Relaxed structures: InGaAs2

One point defect at a time was put into InGaAs2: Ga vacancy; In-on-Ga antisite; Ga-on-In antisite. The perfect cell has 32 atoms. Its lattice was held, and the atoms relaxed.

InGaAs2 (P-4m2), relaxed in r2SCAN:
{"group": "P-4m2", "cell": {"a": 4.154, "c": 11.837}, "sites": [["As", "1b", 0.5, 0.5, 0], ["As", "1c", 0.5, 0.5, 0.5], ["As", "2e", 0, 0, 0.2309], ["Ga", "2g", 0, 0.5, 0.884], ["In", "2g", 0, 0.5, 0.366]]}

InGaAs2 (P-4m2), relaxed in r2SCAN+SOC:
{"group": "P-4m2", "cell": {"a": 4.153, "c": 11.835}, "sites": [["As", "1a", 0, 0, 0], ["As", "1d", 0, 0, 0.5], ["As", "2f", 0.5, 0.5, 0.2309], ["Ga", "2g", 0, 0.5, 0.116], ["In", "2g", 0, 0.5, 0.634]]}

A neutral Ga vacancy in InGaAs2 (P-4m2), 32-atom cell, relaxed in r2SCAN:
{"group": "Imm2", "cell": {"a": 8.308, "b": 8.308, "c": 23.675}, "sites": [["As", "4c", 0.2407, 0, 0.2563], ["As", "4c", 0.2474, 0.5, 0.4985], ["As", "4c", 0.2485, 0, 0.4995], ["As", "4c", 0.2489, 0.5, 0.2502], ["As", "4d", 0, 0.2367, 0.3578], ["As", "4d", 0, 0.2485, 0.135], ["As", "4d", 0, 0.2507, 0.8658], ["As", "4d", 0, 0.2524, 0.6367], ["Ga", "2a", 0, 0, 0.8081], ["Ga", "2b", 0, 0.5, 0.3098], ["Ga", "2b", 0, 0.5, 0.8069], ["Ga", "8e", 0.2476, 0.2443, 0.1949], ["In", "2a", 0, 0, 0.0656], ["In", "2a", 0, 0, 0.5684], ["In", "2b", 0, 0.5, 0.0669], ["In", "2b", 0, 0.5, 0.5673], ["In", "8e", 0.241, 0.2487, 0.43]]}

A neutral Ga vacancy in InGaAs2 (P-4m2), 32-atom cell, relaxed in PBEsol:
{"group": "Imm2", "cell": {"a": 8.292, "b": 8.292, "c": 23.612}, "sites": [["As", "4c", 0.231, 0, 0.2588], ["As", "4c", 0.246, 0.5, 0.4977], ["As", "4c", 0.2473, 0, 0.4995], ["As", "4c", 0.2478, 0.5, 0.2505], ["As", "4d", 0, 0.2272, 0.3546], ["As", "4d", 0, 0.248, 0.135], ["As", "4d", 0, 0.252, 0.8656], ["As", "4d", 0, 0.2533, 0.6376], ["Ga", "2a", 0, 0, 0.8083], ["Ga", "2b", 0, 0.5, 0.3115], ["Ga", "2b", 0, 0.5, 0.8051], ["Ga", "8e", 0.2468, 0.2425, 0.1956], ["In", "2a", 0, 0, 0.0648], ["In", "2a", 0, 0, 0.5694], ["In", "2b", 0, 0.5, 0.0666], ["In", "2b", 0, 0.5, 0.5677], ["In", "8e", 0.2379, 0.248, 0.4293]]}

A neutral Ga vacancy in InGaAs2 (P-4m2), 32-atom cell, relaxed in r2SCAN+SOC:
{"group": "Imm2", "cell": {"a": 8.306, "b": 8.306, "c": 23.669}, "sites": [["As", "4c", 0.2405, 0.5, 0.2562], ["As", "4c", 0.2475, 0, 0.4986], ["As", "4c", 0.2486, 0.5, 0.4995], ["As", "4c", 0.2489, 0, 0.2502], ["As", "4d", 0, 0.2478, 0.6365], ["As", "4d", 0, 0.2493, 0.8658], ["As", "4d", 0, 0.2513, 0.1351], ["As", "4d", 0, 0.2636, 0.3577], ["Ga", "2a", 0, 0, 0.31], ["Ga", "2a", 0, 0, 0.8068], ["Ga", "2b", 0, 0.5, 0.8082], ["Ga", "8e", 0.2478, 0.2558, 0.1949], ["In", "2a", 0, 0, 0.0668], ["In", "2a", 0, 0, 0.5673], ["In", "2b", 0, 0.5, 0.0657], ["In", "2b", 0, 0.5, 0.5683], ["In", "8e", 0.2407, 0.2511, 0.43]]}

A neutral In-on-Ga antisite in InGaAs2 (P-4m2), 32-atom cell, relaxed in r2SCAN:
32
Lattice="0 8.3078 0 -8.3078 0 0 4.1539 4.1539 11.8375" pbc="T T T"
As -4.154 4.157 0.004
As -4.154 8.305 0.004
Ga -4.154 2.077 1.38
In 0 2.077 1.386
Ga -4.154 6.231 1.372
Ga 0 6.231 1.355
As -6.232 6.231 2.721
As -2.076 6.231 2.721
As -6.128 2.077 2.825
As -2.18 2.077 2.825
In -6.204 4.185 4.356
In -2.104 4.185 4.356
In -6.204 8.276 4.356
In -2.104 8.276 4.356
As 0 4.172 5.898
As 0 8.29 5.898
As -4.154 4.181 5.964
As -4.154 8.281 5.964
In 0 10.385 7.444
In 0 6.231 7.506
In -4.154 10.385 7.507
In -4.154 6.231 7.564
As -2.061 6.231 9.123
As 2.061 6.231 9.123
As -2.048 10.385 9.06
As 2.048 10.385 9.06
Ga -2.054 4.13 10.44
Ga 2.054 4.13 10.44
Ga -2.054 8.332 10.44
Ga 2.054 8.332 10.44
As -4.154 8.397 11.754
As -4.154 12.373 11.754

A neutral In-on-Ga antisite in InGaAs2 (P-4m2), 32-atom cell, relaxed in PBEsol:
32
Lattice="0 8.2919 0 -8.2919 0 0 4.146 4.146 11.8058" pbc="T T T"
As -4.146 4.149 0.004
As -4.146 8.289 0.004
Ga -4.146 2.073 1.374
In 0 2.073 1.384
Ga -4.146 6.219 1.369
Ga 0 6.219 1.355
As -6.22 6.219 2.716
As -2.072 6.219 2.716
As -6.117 2.073 2.82
As -2.175 2.073 2.82
In -6.192 4.178 4.346
In -2.1 4.178 4.346
In -6.192 8.26 4.346
In -2.1 8.26 4.346
As -4.146 4.174 5.949
As 0 4.165 5.882
As -4.146 8.264 5.949
As 0 8.273 5.882
In 0 10.365 7.421
In -4.146 6.219 7.544
In 0 6.219 7.485
In -4.146 10.365 7.485
As -2.044 10.365 9.033
As 2.044 10.365 9.033
As -2.057 6.219 9.097
As 2.057 6.219 9.097
Ga -2.049 4.122 10.411
Ga 2.049 4.122 10.411
Ga -2.049 8.316 10.411
Ga 2.049 8.316 10.411
As -4.146 8.38 11.722
As -4.146 12.35 11.722

A neutral In-on-Ga antisite in InGaAs2 (P-4m2), 32-atom cell, relaxed in r2SCAN+SOC:
32
Lattice="0 8.3064 0 -8.3064 0 0 4.1532 4.1532 11.8346" pbc="T T T"
As -4.153 4.156 0.004
As -4.153 8.303 0.004
Ga -4.153 2.077 1.38
In 0 2.077 1.386
Ga -4.153 6.23 1.371
Ga 0 6.23 1.355
As -6.231 6.23 2.722
As -2.076 6.23 2.722
As -6.127 2.077 2.825
As -2.179 2.077 2.825
In -6.203 4.185 4.356
In -2.103 4.185 4.356
In -6.203 8.275 4.356
In -2.103 8.275 4.356
As 0 4.171 5.897
As 0 8.288 5.897
As -4.153 4.18 5.962
As -4.153 8.28 5.962
In 0 10.383 7.442
In 0 6.23 7.504
In -4.153 10.383 7.505
In -4.153 6.23 7.561
As -2.061 6.23 9.12
As 2.061 6.23 9.12
As -2.048 10.383 9.058
As 2.048 10.383 9.058
Ga -2.053 4.129 10.437
Ga 2.053 4.129 10.437
Ga -2.053 8.33 10.437
Ga 2.053 8.33 10.437
As -4.153 8.395 11.751
As -4.153 12.371 11.751

A neutral Ga-on-In antisite in InGaAs2 (P-4m2), 32-atom cell, relaxed in r2SCAN:
32
Lattice="0 8.3078 0 -8.3078 0 0 4.1539 4.1539 11.8375" pbc="T T T"
As -8.281 4.154 0.042
As -4.18 4.154 0.042
Ga -4.177 2.054 1.402
Ga 0.023 2.054 1.402
Ga -4.177 6.253 1.402
Ga 0.023 6.253 1.402
As -2.077 2.073 2.731
As -2.077 6.235 2.731
As -6.231 1.988 2.827
As -6.231 6.32 2.827
In -6.231 4.154 4.342
In -2.077 4.154 4.332
Ga -6.231 8.308 4.321
In -2.077 8.308 4.334
As -4.256 8.308 5.817
As 0.102 8.308 5.817
As -4.153 4.154 5.927
As -0.001 4.154 5.927
In -4.179 6.262 7.476
In 0.025 6.262 7.476
In -4.179 10.354 7.476
In 0.025 10.354 7.476
As 2.077 6.246 9.119
As -2.077 6.256 9.061
As -2.077 10.359 9.061
As 2.077 10.37 9.119
Ga -2.077 4.154 10.415
Ga 2.077 4.154 10.464
Ga -2.077 8.308 10.464
Ga 2.077 8.308 10.516
As -4.141 4.154 11.824
As -0.013 4.154 11.824

A neutral Ga-on-In antisite in InGaAs2 (P-4m2), 32-atom cell, relaxed in PBEsol:
32
Lattice="0 8.2919 0 -8.2919 0 0 4.146 4.146 11.8058" pbc="T T T"
As -8.266 4.146 0.042
As -4.172 4.146 0.042
Ga -4.17 2.051 1.399
Ga 0.024 2.051 1.399
Ga -4.17 6.241 1.399
Ga 0.024 6.241 1.399
As -2.073 2.068 2.726
As -2.073 6.224 2.726
As -6.219 1.985 2.821
As -6.219 6.307 2.821
In -6.219 4.146 4.331
In -2.073 4.146 4.321
Ga -6.219 8.292 4.311
In -2.073 8.292 4.326
As -4.247 8.292 5.803
As 0.101 8.292 5.803
As -4.144 4.146 5.912
As -0.001 4.146 5.912
In -4.171 6.251 7.455
In 0.025 6.251 7.455
In -4.171 10.333 7.455
In 0.025 10.333 7.455
As -2.073 6.245 9.034
As -2.073 10.339 9.034
As 2.073 6.234 9.093
As 2.073 10.35 9.093
Ga -2.073 4.146 10.383
Ga 2.073 4.146 10.434
Ga -2.073 8.292 10.435
Ga 2.073 8.292 10.488
As -4.133 4.146 11.792
As -0.013 4.146 11.792

A neutral Ga-on-In antisite in InGaAs2 (P-4m2), 32-atom cell, relaxed in r2SCAN+SOC:
32
Lattice="0 8.3064 0 -8.3064 0 0 4.1532 4.1532 11.8346" pbc="T T T"
As -8.28 4.153 0.042
As -4.179 4.153 0.042
Ga -4.176 2.054 1.402
Ga 0.023 2.054 1.402
Ga -4.176 6.252 1.402
Ga 0.023 6.252 1.402
As -2.077 2.072 2.731
As -2.077 6.234 2.731
As -6.23 1.988 2.827
As -6.23 6.319 2.827
In -6.23 4.153 4.342
In -2.077 4.153 4.331
Ga -6.23 8.306 4.321
In -2.077 8.306 4.334
As -4.255 8.306 5.816
As 0.102 8.306 5.816
As -4.152 4.153 5.926
As -0.002 4.153 5.926
In -4.178 6.261 7.474
In 0.025 6.261 7.474
In -4.178 10.352 7.474
In 0.025 10.352 7.474
As 2.077 6.245 9.116
As -2.077 6.255 9.058
As -2.077 10.357 9.058
As 2.077 10.368 9.116
Ga -2.077 4.153 10.411
Ga 2.077 4.153 10.461
Ga -2.077 8.306 10.461
Ga 2.077 8.306 10.513
As -4.14 4.153 11.822
As -0.013 4.153 11.822
